Computed properties of MgHg7Te8 (I-42m)

This crystal was derived from MgCd7Te8 (I-42m; itself made from CdTe by substitution) by replacing Cd by Hg.

How was it computed?
Structure relaxed by r2SCAN in the program VASP. Also run on that structure: the hybrid HSE06 (VASP). Relaxed separately: PBEsol (VASP) and the machine-learned potential PET-OMAD-S.

Computing times, on virtual CPUs of a shared AMD EPYC server
Method | k-points | One run
r2SCAN (VASP) | 4×4×4 | not given
r2SCAN (GPAW) | 4×4×4 | 42 min on 8 CPUs
PBEsol (VASP) | 4×4×4 | not given
TM (VASP) | 4×4×4 | not given
r2SCAN0 (VASP) | 2×2×2 | not given
HSE06 (VASP) | 2×2×2 | not given
PET-OMAD-S | n/a | under 1 s on 1 CPU
One run is the wall time to compute the 16-atom cell from scratch, at fixed geometry with those k-points, plus any analysis of its bands, orbitals and charges, which differs between methods.

Spin-orbit coupling is left out of the properties listed below, though the crystal holds Hg and Te.

Where are the atoms?
data_MgHg7Te8
_symmetry_space_group_name_H-M 'I-42m'
_symmetry_Int_Tables_number 121
_cell_length_a 6.565
_cell_length_b 6.565
_cell_length_c 26.242
_cell_angle_alpha 90
_cell_angle_beta 90
_cell_angle_gamma 90
loop_
_atom_site_label
_atom_site_fract_x
_atom_site_fract_y
_atom_site_fract_z
Mg1 0 0 0.5
Hg1 0 0 0.2508
Hg2 0 0.5 0.1245
Hg3 0 0 0
Te1 0.2469 0.2469 0.4385
Te2 0.2489 0.2489 0.1872

Mg has 4 Te at 2.80 Å; Hg has 4 Te at 2.84 to 2.85 Å.

What does the calculation predict?
Property | Method and value
Band gap (eV) | r2SCAN gives 0.00, HSE06 gives 0.28, PBEsol gives 0.00
Formation energy (eV/atom) | r2SCAN gives −0.297, PBEsol gives −0.224, PET-OMAD-S gives −0.216
Volume per atom (Å³) | r2SCAN gives 35.34, PBEsol gives 34.45, PET-OMAD-S gives 34.48

It has no band gap in r2SCAN. r2SCAN0 typically makes a semiconductor's gap 0.7 eV too wide. The hybrid r2SCAN0 in the program VASP disagrees on the band gap, giving 0.90 eV.

What is known of its stability?
At 0 K, PET-OMAD-S finds a vibration that is very soft or unstable.